Relaxed structures: ScRh2Ni

In ScRh2Ni, one Rh atom in 16 was replaced by Fe, Ag or Ir. All runs used one cell of 32 atoms, in which the atoms and the lattice relaxed.

Fe substituting for Rh in ScRh2Ni (P4/mmm), 1 in 16, spin-polarized, relaxed in r2SCAN:
{"group": "Immm", "cell": {"a": 7.721, "b": 7.852, "c": 14.825}, "sites": [["Fe", "2d", 0, 0.5, 0], ["Ni", "8m", 0.2421, 0.5, 0.1238], ["Ni", "8m", 0.2478, 0.5, 0.3746], ["Rh", "2a", 0, 0, 0], ["Rh", "2b", 0, 0.5, 0.5], ["Rh", "2c", 0, 0, 0.5], ["Rh", "4i", 0, 0, 0.2538], ["Rh", "4j", 0, 0.5, 0.2502], ["Rh", "8k", 0.25, 0.25, 0.25], ["Rh", "8n", 0.2407, 0.2555, 0], ["Sc", "8l", 0, 0.2395, 0.1295], ["Sc", "8l", 0, 0.2498, 0.3768]]}

Fe substituting for Rh in ScRh2Ni (P4/mmm), 1 in 16, spin-polarized, relaxed in PBEsol:
{"group": "Immm", "cell": {"a": 7.664, "b": 7.736, "c": 14.831}, "sites": [["Fe", "2d", 0, 0.5, 0], ["Ni", "8m", 0.2439, 0.5, 0.1245], ["Ni", "8m", 0.2487, 0.5, 0.3752], ["Rh", "2a", 0, 0, 0], ["Rh", "2b", 0, 0.5, 0.5], ["Rh", "2c", 0, 0, 0.5], ["Rh", "4i", 0, 0, 0.2522], ["Rh", "4j", 0, 0.5, 0.2506], ["Rh", "8k", 0.25, 0.25, 0.25], ["Rh", "8n", 0.2416, 0.2561, 0], ["Sc", "8l", 0, 0.243, 0.1281], ["Sc", "8l", 0, 0.2495, 0.3766]]}

Ag substituting for Rh in ScRh2Ni (P4/mmm), 1 in 16, relaxed in r2SCAN:
{"group": "Immm", "cell": {"a": 7.81, "b": 7.855, "c": 14.744}, "sites": [["Ag", "2d", 0, 0.5, 0], ["Ni", "8m", 0.2457, 0, 0.3736], ["Ni", "8m", 0.2483, 0.5, 0.3741], ["Rh", "2a", 0, 0, 0], ["Rh", "2b", 0, 0.5, 0.5], ["Rh", "2c", 0, 0, 0.5], ["Rh", "4i", 0, 0, 0.252], ["Rh", "4j", 0, 0.5, 0.2478], ["Rh", "8k", 0.25, 0.25, 0.25], ["Rh", "8n", 0.2485, 0.2502, 0.5], ["Sc", "8l", 0, 0.241, 0.1275], ["Sc", "8l", 0, 0.2525, 0.375]]}

Ag substituting for Rh in ScRh2Ni (P4/mmm), 1 in 16, relaxed in PBEsol:
{"group": "Immm", "cell": {"a": 7.73, "b": 7.773, "c": 14.776}, "sites": [["Ag", "2a", 0, 0, 0], ["Ni", "8m", 0.2459, 0.5, 0.3736], ["Ni", "8m", 0.2484, 0, 0.3743], ["Rh", "2b", 0, 0.5, 0.5], ["Rh", "2c", 0, 0, 0.5], ["Rh", "2d", 0, 0.5, 0], ["Rh", "4i", 0, 0, 0.2482], ["Rh", "4j", 0, 0.5, 0.2516], ["Rh", "8k", 0.25, 0.25, 0.25], ["Rh", "8n", 0.248, 0.2494, 0.5], ["Sc", "8l", 0, 0.2479, 0.3749], ["Sc", "8l", 0, 0.2582, 0.1272]]}

Ir substituting for Rh in ScRh2Ni (P4/mmm), 1 in 16, relaxed in r2SCAN:
{"group": "Immm", "cell": {"a": 7.81, "b": 7.823, "c": 14.698}, "sites": [["Ir", "2d", 0, 0.5, 0], ["Ni", "8m", 0.2478, 0.5, 0.1246], ["Ni", "8m", 0.2495, 0.5, 0.3752], ["Rh", "2a", 0, 0, 0], ["Rh", "2b", 0, 0.5, 0.5], ["Rh", "2c", 0, 0, 0.5], ["Rh", "4i", 0, 0, 0.2513], ["Rh", "4j", 0, 0.5, 0.2509], ["Rh", "8k", 0.25, 0.25, 0.25], ["Rh", "8n", 0.248, 0.2499, 0], ["Sc", "8l", 0, 0.2483, 0.1262], ["Sc", "8l", 0, 0.2496, 0.3756]]}

Ir substituting for Rh in ScRh2Ni (P4/mmm), 1 in 16, relaxed in PBEsol:
{"group": "Immm", "cell": {"a": 7.726, "b": 7.741, "c": 14.747}, "sites": [["Ir", "2d", 0, 0.5, 0], ["Ni", "8m", 0.2478, 0.5, 0.1247], ["Ni", "8m", 0.2495, 0.5, 0.3751], ["Rh", "2a", 0, 0, 0], ["Rh", "2b", 0, 0.5, 0.5], ["Rh", "2c", 0, 0, 0.5], ["Rh", "4i", 0, 0, 0.2512], ["Rh", "4j", 0, 0.5, 0.2508], ["Rh", "8k", 0.25, 0.25, 0.25], ["Rh", "8n", 0.2479, 0.25, 0], ["Sc", "8l", 0, 0.2483, 0.1262], ["Sc", "8l", 0, 0.2496, 0.3756]]}
